Monoclinic CaPrMn4O7 from first principles

The starting structure is that of BaErFe4O7 (I-4), with Er replaced by Pr, Fe replaced by Mn, and Ba replaced by Ca.

VASP relaxed the atoms and the lattice in PBE+U, with PBE PAW potentials (O, Ca_pv, Mn_pv, Pr_3), a 520 eV cutoff, Gaussian smearing of 0.05 eV, U = 3.9 eV on Mn d and 4×4×3 k-points along the computed cell's own vectors. r2SCAN was run once at that geometry, with no U, from the same starting spins. The spins are collinear and spin–orbit coupling is left out, so no moment has an orbital part. An atom's moment is the part within a sphere round it, so the atoms' moments needn't add up to the cell's. In a test, such moments on V to Ni lay typically 0.2 to 0.4 μB from measured ordered moments. In a test, a search of spin orders like the one below ended with antiparallel spins for three in four known antiferromagnets, and with parallel ones for seven in eight ferromagnets.

Computing times, on virtual CPUs of a shared server
Method | k-points | Work | Runs | Total CPU time
PBE+U (VASP) | 4×4×3 | 1 cell of 26 atoms, relaxed | 12 | 9.3 h
r2SCAN (VASP) | 4×4×3 | 1 cell of 26 atoms, fixed geometry | 1 | 94 min
A total includes any relaxation, mostly from another method's geometry, and further runs for band edges, spin states, other properties or references, whose cells and meshes can differ.

A machine-learned potential finds that the relaxed structure, once disturbed, distorts and gains about 36 meV per atom or more. The relaxed crystal lies within 0.1 Å of the higher symmetry I-4. In a test of crystals so near a higher symmetry, about one in twenty had stopped over 1 meV per atom short of its minimum. The 4f electrons of Pr are frozen in the core, as in Pr³⁺, so no computed moment includes theirs. By Hund's rules the free ion has 3.2 μB, from spin and orbit together, and a crystal's field can lower that. In a metal, r2SCAN tends to overstate moments. The PBE+U formation energy is against the pure elements, each relaxed by the same method but with no U on Mn. It includes the fitted corrections of Wang et al. (2021) that the Materials Project uses: −0.687 eV for each O and −1.668 eV for each Mn. In a test on known compounds, such values lay typically 0.05 eV per atom from measured enthalpies, and over 0.18 in one case of ten. It doesn't show whether the crystal is stable against other compounds.

The crystal is monoclinic (C2). Its 26-atom cell in fractional coordinates:
a, b, c = 6.444, 6.444, 9.091 Å; α, β, γ = 90.42°, 89.58°, 89.11°
O 0.7055 0.2001 0.9169
O 0.7001 0.2055 0.5831
O 0.4717 0.6269 0.7513
O 0.1269 0.9717 0.7487
O 0.2587 0.2587 0
O 0.7362 0.7362 0
O 0.9989 0.4989 0.75
O 0.2055 0.7001 0.4169
O 0.2001 0.7055 0.0831
O 0.9717 0.1269 0.2513
O 0.6269 0.4717 0.2487
O 0.7587 0.7587 0.5
O 0.2362 0.2362 0.5
O 0.4989 0.9989 0.25
Ca 0.5009 0.0009 0.75
Ca 0.0009 0.5009 0.25
Mn 0.0032 0.2206 0.6417
Mn 0.7206 0.5032 0.8583
Mn 0.0301 0.7444 0.607
Mn 0.2444 0.5301 0.893
Mn 0.5032 0.7206 0.1417
Mn 0.2206 0.0032 0.3583
Mn 0.5301 0.2444 0.107
Mn 0.7444 0.0301 0.393
Pr 0.0028 0.0028 0
Pr 0.5028 0.5028 0.5

Spin moments in μB, without the 4f electrons of Pr, in the same order of atoms:
PBE+U: 0.00 0.00 0.01 −0.01 0.03 0.06 0.00 0.00 0.00 −0.01 0.01 −0.03 −0.06 0.00 0.00 0.00 4.28 −4.28 −4.44 4.44 −4.28 4.28 4.44 −4.44 0.00 0.00
r2SCAN: 0.00 0.00 0.00 0.00 0.08 −0.03 0.00 0.00 0.00 0.00 0.00 −0.08 0.03 0.00 0.00 0.00 4.10 −4.10 −4.26 4.26 −4.10 4.10 4.26 −4.26 0.00 0.00

Property | Method and value
Net spin moment of the 26-atom cell, without the 4f electrons of Pr | PBE+U gives 0.00 μB, r2SCAN gives 0.00 μB
Formation energy | PBE+U gives −2.412 eV/atom
Volume | PBE+U gives 14.52 Å³ per atom

In PBE+U the state given has antiparallel spins that cancel, and no gap or one of under 0.1 eV. Its spins started with sizes of 5 μB on Mn. The cell was doubled to hold this order. The crystal was first relaxed from a start with parallel spins, and two other patterns of signs were then tried at that geometry. The lower lay 58 meV per atom of Mn below the first state, so it was relaxed in its turn and is the one given. The first had parallel spins, with a net moment of 38.00 μB for this cell. An order that wasn't tried may lie lower. The relaxation kept the symmetry of the atoms and their starting spins. Any distortions of under 0.02 Å were then averaged out. The crystal started in the space group I-4 and ended in C2. That change may belong to this one state at 0 K, and need not be seen in a sample.